Relaxed structures: SnO

Sheets with different numbers of (001) layers were taken from layered SnO, stacked as in the bulk. Each sheet stands free in vacuum, and its atoms and in-plane lattice relaxed.

A sheet of SnO (P4/nmm), 1 layer, relaxed in r2SCAN+rVV10:
4
Lattice="3.7549 0 0 0 3.7549 0 0 0 15.3179" pbc="T T F"
Sn 0 1.877 6.484
O 0 0 7.659
O 1.877 1.877 7.659
Sn 1.877 0 8.834

A sheet of SnO (P4/nmm), 2 layers, relaxed in r2SCAN+rVV10:
8
Lattice="3.7735 0 0 0 3.7735 0 0 0 20.0743" pbc="T T F"
Sn 0 1.887 6.469
O 0 0 7.633
O 1.887 1.887 7.633
Sn 1.887 0 8.792
Sn 0 1.887 11.283
O 0 0 12.441
O 1.887 1.887 12.441
Sn 1.887 0 13.606

A sheet of SnO (P4/nmm), 3 layers, relaxed in r2SCAN+rVV10:
12
Lattice="3.7805 0 0 0 3.7805 0 0 0 24.8307" pbc="T T F"
Sn 0 1.89 6.458
O 0 0 7.62
O 1.89 1.89 7.62
Sn 1.89 0 8.777
Sn 0 1.89 11.265
O 0 0 12.415
O 1.89 1.89 12.415
Sn 1.89 0 13.566
Sn 0 1.89 16.054
O 0 0 17.21
O 1.89 1.89 17.21
Sn 1.89 0 18.372

A sheet of SnO (P4/nmm), 5 layers, relaxed in r2SCAN+rVV10:
20
Lattice="3.7859 0 0 0 3.7859 0 0 0 34.3436" pbc="T T F"
Sn 0 1.893 6.452
O 0 0 7.613
O 1.893 1.893 7.613
Sn 1.893 0 8.767
Sn 0 1.893 11.249
O 0 0 12.398
O 1.893 1.893 12.398
Sn 1.893 0 13.546
Sn 0 1.893 16.023
O 0 0 17.172
O 1.893 1.893 17.172
Sn 1.893 0 18.321
Sn 0 1.893 20.797
O 0 0 21.946
O 1.893 1.893 21.946
Sn 1.893 0 23.095
Sn 0 1.893 25.576
O 0 0 26.731
O 1.893 1.893 26.731
Sn 1.893 0 27.891
